Relaxed structures: MoSi2

Films of MoSi2 with (110) faces were cut to different thicknesses. Each has the bulk's composition, and bare surfaces. The in-plane lattice was held at the bulk's, and all atoms relaxed.

The (110) surface of MoSi2 (I4/mmm), 6.8 Å film, relaxed in PBEsol:
9
Lattice="4.5144 0 0 -2.2545 3.908 0 0 0 17.5117" pbc="T T F"
Si 1.117 0.644 6.513
Si 1.143 3.264 6.513
Mo -1.127 1.954 6.594
Mo 0 0 8.756
Si 2.277 1.314 8.756
Si -0.017 2.594 8.756
Mo -1.127 1.954 10.918
Si 1.117 0.644 10.999
Si 1.143 3.264 10.999

The (110) surface of MoSi2 (I4/mmm), 9.0 Å film, relaxed in PBEsol:
12
Lattice="4.5144 0 0 -2.2545 3.908 0 0 0 19.7676" pbc="T T F"
Si 1.104 0.637 6.507
Si 1.156 3.271 6.507
Mo -1.127 1.954 6.591
Si 2.269 1.309 8.739
Si -0.009 2.599 8.739
Mo 0 0 8.772
Si 1.118 0.645 11.029
Mo -1.127 1.954 10.996
Si 1.142 3.263 11.029
Mo 0 0 13.177
Si 2.283 1.317 13.261
Si -0.024 2.591 13.261

The (110) surface of MoSi2 (I4/mmm), 11.3 Å film, relaxed in PBEsol:
15
Lattice="4.5144 0 0 -2.2545 3.908 0 0 0 22.0235" pbc="T T F"
Si 1.105 0.637 6.508
Si 1.155 3.271 6.508
Mo -1.127 1.954 6.593
Si 2.273 1.311 8.74
Si -0.013 2.597 8.74
Mo 0 0 8.778
Si 1.126 0.65 11.012
Mo -1.127 1.954 11.012
Si 1.134 3.258 11.012
Mo 0 0 13.246
Si 2.273 1.311 13.284
Si -0.013 2.597 13.284
Mo -1.127 1.954 15.431
Si 1.105 0.637 15.516
Si 1.155 3.271 15.516

The (110) surface of MoSi2 (I4/mmm), 13.5 Å film, relaxed in PBEsol:
18
Lattice="4.5144 0 0 -2.2545 3.908 0 0 0 24.2794" pbc="T T F"
Si 1.104 0.637 6.508
Si 1.156 3.271 6.508
Mo -1.127 1.954 6.591
Si 2.274 1.312 8.738
Si -0.014 2.596 8.738
Mo 0 0 8.779
Si 1.123 0.648 11.012
Mo -1.127 1.954 11.017
Si 1.137 3.26 11.012
Mo 0 0 13.263
Si 2.264 1.306 13.267
Si -0.004 2.602 13.267
Si 1.113 0.642 15.541
Mo -1.127 1.954 15.5
Si 1.146 3.266 15.541
Mo 0 0 17.688
Si 2.283 1.317 17.772
Si -0.023 2.591 17.772
